Relaxed structures: Y3AlO6

One point defect at a time was put into Y3AlO6: Al vacancy (site 1 of 2); Al-on-Y antisite; Y interstitial. The perfect cell has 40 atoms. Its lattice was held, and the atoms relaxed.

Y3AlO6 (R-3), relaxed in r2SCAN+D3(BJ)-ATM:
{"group": "R-3", "cell": {"a": 9.233, "c": 10.556}, "sites": [["Al", "3a", 0, 0, 0], ["Al", "3b", 0, 0, 0.5], ["O", "18f", 0.0273, 0.8463, 0.8912], ["O", "18f", 0.0283, 0.833, 0.4032], ["Y", "18f", 0.042, 0.7738, 0.2022]]}

A neutral Al vacancy (site 1 of 2) in Y3AlO6 (R-3), 40-atom cell, spin-polarized, relaxed in r2SCAN:
{"group": "R-3", "cell": {"a": 9.248, "c": 21.149}, "sites": [["Al", "3b", 0, 0, 0.5], ["Al", "6c", 0, 0, 0.2497], ["O", "18f", 0.0262, 0.8314, 0.2987], ["O", "18f", 0.0267, 0.8342, 0.7986], ["O", "18f", 0.029, 0.8487, 0.5538], ["O", "18f", 0.0295, 0.8331, 0.0622], ["Y", "18f", 0.0419, 0.7784, 0.9003], ["Y", "18f", 0.0479, 0.7793, 0.3998]]}

A neutral Al vacancy (site 1 of 2) in Y3AlO6 (R-3), 40-atom cell, spin-polarized, relaxed in PBEsol:
{"group": "R-3", "cell": {"a": 9.21, "c": 21.063}, "sites": [["Al", "3b", 0, 0, 0.5], ["Al", "6c", 0, 0, 0.2496], ["O", "18f", 0.026, 0.8302, 0.2985], ["O", "18f", 0.0267, 0.834, 0.7987], ["O", "18f", 0.029, 0.8486, 0.554], ["O", "18f", 0.0297, 0.8323, 0.0629], ["Y", "18f", 0.0414, 0.7796, 0.9006], ["Y", "18f", 0.0474, 0.7783, 0.3998]]}

A neutral Al vacancy (site 1 of 2) in Y3AlO6 (R-3), 40-atom cell, spin-polarized, relaxed in r2SCAN+D3(BJ)-ATM:
{"group": "R-3", "cell": {"a": 9.233, "c": 21.112}, "sites": [["Al", "3b", 0, 0, 0.5], ["Al", "6c", 0, 0, 0.2497], ["O", "18f", 0.0261, 0.8315, 0.2987], ["O", "18f", 0.0266, 0.834, 0.7987], ["O", "18f", 0.0291, 0.8486, 0.5537], ["O", "18f", 0.0295, 0.8333, 0.0618], ["Y", "18f", 0.042, 0.7784, 0.9004], ["Y", "18f", 0.0479, 0.7792, 0.3998]]}

A neutral Al-on-Y antisite in Y3AlO6 (R-3), 40-atom cell, relaxed in r2SCAN:
40
Lattice="4.6241 2.6697 -7.0496 -4.6241 2.6697 -7.0496 0 5.3394 7.0496" pbc="T T T"
O 1.656 5.185 -9.922
O -0.642 6.862 -9.813
Al 0.115 5.479 -8.686
O -1.631 5.574 -7.825
O 1.094 6.812 -7.799
O 0.865 4.094 -7.724
O 3.069 2.847 -5.852
O -3.672 3.899 -5.938
O 0.545 9.208 -5.859
Y 0.826 3.209 -5.752
Y -2.261 5.637 -5.705
Y 1.462 7.15 -5.664
Y -2.306 2.338 -5.04
Y 3.772 4.761 -4.888
Y -1.435 8.798 -4.83
O -0.561 6.739 -4.745
O -0.956 4.113 -4.639
O 1.575 5.155 -4.578
Al -0.011 5.381 -3.501
O -1.12 8.783 -2.611
O 0.576 3.904 -2.34
O -1.52 5.703 -2.288
O 0.785 6.676 -2.222
Y 1.479 1.716 -2.09
Y -3.774 5.911 -2.125
Y 2.232 8.417 -2.148
Al -0.948 7.295 -1.486
Y -1.405 3.529 -1.398
Y 2.234 5.037 -1.387
O -0.586 1.433 -1.179
O 3.607 6.804 -1.194
O -3.079 7.732 -1.104
Al 4.583 7.98 -0.004
O -0.71 7.176 0.33
O -0.999 3.977 0.75
O 1.679 5.078 0.761
Al 0.061 5.209 1.832
O -1.628 5.612 2.709
O 0.984 6.656 2.748
O 0.669 3.718 2.787

A neutral Al-on-Y antisite in Y3AlO6 (R-3), 40-atom cell, relaxed in PBEsol:
40
Lattice="4.6048 2.6586 -7.021 -4.6048 2.6586 -7.021 0 5.3171 7.021" pbc="T T T"
O 1.661 5.142 -9.872
O -0.643 6.84 -9.788
Al 0.085 5.407 -8.676
O -1.651 5.558 -7.791
O 1.082 6.761 -7.781
O 0.812 4.006 -7.697
O -3.651 3.89 -5.905
O 3.054 2.844 -5.826
O 0.542 9.171 -5.833
Y 0.831 3.197 -5.704
Y -2.261 5.63 -5.676
Y 1.446 7.123 -5.657
Y -2.305 2.329 -4.999
Y 3.756 4.764 -4.879
Y -1.429 8.774 -4.803
O -0.564 6.727 -4.722
O -0.963 4.096 -4.627
O 1.567 5.137 -4.576
Al -0.011 5.367 -3.481
O -1.088 8.805 -2.591
O 0.58 3.88 -2.332
O -1.516 5.676 -2.272
O 0.788 6.642 -2.196
Y 1.471 1.722 -2.082
Y -3.754 5.878 -2.134
Y 2.227 8.365 -2.14
Y -1.403 3.512 -1.404
Y 2.235 5.014 -1.385
Al -0.954 7.279 -1.435
O -0.575 1.425 -1.18
O 3.615 6.774 -1.205
O -3.001 7.693 -1.092
Al 4.574 7.947 0.002
O -0.674 7.038 0.407
O -1.012 3.96 0.726
O 1.695 5.076 0.749
Al 0.036 5.25 1.762
O -1.65 5.586 2.702
O 0.995 6.653 2.746
O 0.659 3.722 2.759

A neutral Al-on-Y antisite in Y3AlO6 (R-3), 40-atom cell, relaxed in r2SCAN+D3(BJ)-ATM:
40
Lattice="4.6163 2.6652 -7.0374 -4.6163 2.6652 -7.0374 0 5.3305 7.0374" pbc="T T T"
O 1.649 5.172 -9.907
O -0.645 6.846 -9.802
Al 0.107 5.457 -8.678
O -1.63 5.565 -7.808
O 1.086 6.796 -7.79
O 0.861 4.082 -7.707
O -3.664 3.894 -5.931
O 0.544 9.193 -5.853
O 3.064 2.843 -5.844
Y 0.827 3.203 -5.735
Y -2.259 5.632 -5.692
Y 1.458 7.137 -5.659
Y -2.303 2.334 -5.03
Y 3.765 4.757 -4.884
Y -1.431 8.787 -4.817
O -0.561 6.732 -4.733
O -0.957 4.107 -4.628
O 1.572 5.148 -4.569
Al -0.011 5.374 -3.492
O -1.104 8.784 -2.599
O 0.576 3.896 -2.337
O -1.518 5.693 -2.285
O 0.782 6.663 -2.213
Y 1.477 1.718 -2.084
Y -3.768 5.897 -2.126
Y 2.225 8.398 -2.145
Al -0.955 7.285 -1.473
Y -1.406 3.52 -1.401
Y 2.231 5.028 -1.385
O -0.582 1.428 -1.178
O 3.606 6.793 -1.195
O -3.056 7.715 -1.101
Al 4.577 7.966 -0.004
O -0.701 7.142 0.342
O -0.998 3.972 0.741
O 1.679 5.077 0.759
Al 0.057 5.212 1.817
O -1.628 5.6 2.704
O 0.984 6.648 2.748
O 0.666 3.718 2.779

A neutral Y interstitial in Y3AlO6 (R-3), 40-atom cell, spin-polarized, relaxed in r2SCAN:
{"group": "R3", "cell": {"a": 9.248, "c": 21.149}, "sites": [["Al", "3a", 0, 0, 0.2568], ["Al", "3a", 0, 0, 0.5056], ["Al", "3a", 0, 0, 0.7143], ["Al", "3a", 0, 0, 0.99], ["O", "9b", 0.0186, 0.8448, 0.5604], ["O", "9b", 0.0295, 0.8392, 0.0373], ["O", "9b", 0.0407, 0.7876, 0.8109], ["O", "9b", 0.0461, 0.8549, 0.3069], ["O", "9b", 0.1433, 0.4648, 0.3633], ["O", "9b", 0.1705, 0.4823, 0.8746], ["O", "9b", 0.1731, 0.0281, 0.9291], ["O", "9b", 0.1787, 0.4786, 0.1187], ["Y", "3a", 0, 0, 0.8389], ["Y", "9b", 0.0283, 0.6148, 0.58], ["Y", "9b", 0.0516, 0.783, 0.4046], ["Y", "9b", 0.094, 0.3967, 0.2644], ["Y", "9b", 0.1314, 0.4265, 0.7708]]}

A neutral Y interstitial in Y3AlO6 (R-3), 40-atom cell, spin-polarized, relaxed in PBEsol:
{"group": "R3", "cell": {"a": 9.21, "c": 21.063}, "sites": [["Al", "3a", 0, 0, 0.2564], ["Al", "3a", 0, 0, 0.5057], ["Al", "3a", 0, 0, 0.7128], ["Al", "3a", 0, 0, 0.9902], ["O", "9b", 0.0186, 0.8443, 0.5611], ["O", "9b", 0.0288, 0.8382, 0.0377], ["O", "9b", 0.0404, 0.7898, 0.8101], ["O", "9b", 0.0459, 0.854, 0.3067], ["O", "9b", 0.1383, 0.4592, 0.3649], ["O", "9b", 0.1694, 0.4811, 0.8742], ["O", "9b", 0.1731, 0.0283, 0.9283], ["O", "9b", 0.1789, 0.4783, 0.1188], ["Y", "3a", 0, 0, 0.8383], ["Y", "9b", 0.0285, 0.6147, 0.5795], ["Y", "9b", 0.0508, 0.783, 0.4046], ["Y", "9b", 0.0937, 0.3963, 0.2651], ["Y", "9b", 0.1298, 0.4253, 0.7707]]}

A neutral Y interstitial in Y3AlO6 (R-3), 40-atom cell, spin-polarized, relaxed in r2SCAN+D3(BJ)-ATM:
{"group": "R3", "cell": {"a": 9.233, "c": 21.112}, "sites": [["Al", "3a", 0, 0, 0.2568], ["Al", "3a", 0, 0, 0.5056], ["Al", "3a", 0, 0, 0.7143], ["Al", "3a", 0, 0, 0.9899], ["O", "9b", 0.0186, 0.8448, 0.5604], ["O", "9b", 0.0296, 0.839, 0.0371], ["O", "9b", 0.0408, 0.7876, 0.8109], ["O", "9b", 0.0464, 0.8552, 0.307], ["O", "9b", 0.1428, 0.4649, 0.3633], ["O", "9b", 0.1705, 0.4825, 0.8745], ["O", "9b", 0.1732, 0.0281, 0.9291], ["O", "9b", 0.1787, 0.4784, 0.1187], ["Y", "3a", 0, 0, 0.8389], ["Y", "9b", 0.0282, 0.6148, 0.5801], ["Y", "9b", 0.0518, 0.7829, 0.4047], ["Y", "9b", 0.0939, 0.3966, 0.2644], ["Y", "9b", 0.1314, 0.4265, 0.7708]]}
